Hg3BeS4 (R3m)

Hg3BeS4 was built from Hg3ZnTe4 (R3m; itself made from HgTe by substitution) by replacing Zn by Be, then replacing Te by S.

How was it computed?
We optimised the atoms and lattice with plane-wave r2SCAN in VASP, keeping the symmetry. We then ran the hybrid HSE06 (VASP) on the result. For comparison we relaxed it with PBEsol (VASP).

Computing times, on virtual CPUs of a shared AMD EPYC server
Method | k-points | One run
r2SCAN (VASP) | 8×8×8 | 4.2 min on 4 CPUs
PBEsol (VASP) | 8×8×8 | 3.4 min on 1 CPU
TASK (VASP) | 8×8×8 | 5.6 min on 2 CPUs
Hartree-Fock (VASP) | 4×4×4 | 9.1 min on 16 CPUs
HSE06 (VASP) | 4×4×4 | 5.9 min on 16 CPUs
One run is the wall time to compute the 8-atom cell from scratch, at fixed geometry with those k-points, plus any analysis of its bands, orbitals and charges, which differs between methods.

A machine-learned potential finds that this structure, once disturbed, distorts and gains at least 42 meV per atom. Spin-orbit coupling is left out of the properties listed below, though the crystal holds Hg. The formation energy's elemental references include the S8 molecule.

What does the calculation predict?
Method | Band gap (eV) | Formation energy (eV/atom) | Volume per atom (Å³) | Harmonic-mean electron mass (m_e)
r2SCAN | 0.36 | −0.337 | 22.98 | 0.067
HSE06 | 0.97 | n/a | n/a | n/a
PBEsol | 0.02 | −0.294 | 22.47 | n/a

In r2SCAN the valence edge is mainly S p and Hg d; the conduction edge is mainly Hg s and S s. Hartree-Fock typically makes a semiconductor's gap 5.9 eV too wide. Hartree-Fock in the program VASP disagrees on the band gap, giving 7.20 eV. mBJ in the program VASP has no result, as it failed a test of convergence.

What is known of its stability?
At 0 K, the machine-learned potential PET-OMAD-S finds no imaginary vibration in a supercell of 32 atoms.

Where are the atoms?
data_Hg3BeS4
_symmetry_space_group_name_H-M 'R3m'
_symmetry_Int_Tables_number 160
_cell_length_a 3.971
_cell_length_b 3.971
_cell_length_c 40.387
_cell_angle_alpha 90
_cell_angle_beta 90
_cell_angle_gamma 120
loop_
_atom_site_label
_atom_site_fract_x
_atom_site_fract_y
_atom_site_fract_z
Be1 0 0 0.7513
S1 0 0 0.0702
S2 0 0 0.8017
S3 0 0 0.5573
S4 0 0 0.3134
Hg1 0 0 0.0083
Hg2 0 0 0.4959
Hg3 0 0 0.2519